Relaxed structures: Mg2SiO4

One point defect at a time was put into Mg2SiO4: Mg vacancy; Mg-on-Si antisite. The perfect cell has 56 atoms. Its lattice was held, and the atoms relaxed.

A neutral Mg-on-Si antisite in Mg2SiO4 (Fd-3m), 56-atom cell, spin-polarized, relaxed in PBE (VASP):
{"group": "P-43m", "cell": {"a": 8.142}, "sites": [["Mg", "1b", 0.5, 0.5, 0.5], ["Mg", "4e", 0.125, 0.125, 0.875], ["Mg", "12i", 0.122, 0.372, 0.628], ["O", "4e", 0.1312, 0.1312, 0.1312], ["O", "4e", 0.3618, 0.3618, 0.6382], ["O", "12i", 0.1169, 0.1169, 0.6205], ["O", "12i", 0.1318, 0.3697, 0.3697], ["Si", "3d", 0, 0, 0.5], ["Si", "4e", 0.2504, 0.2504, 0.2504]]}
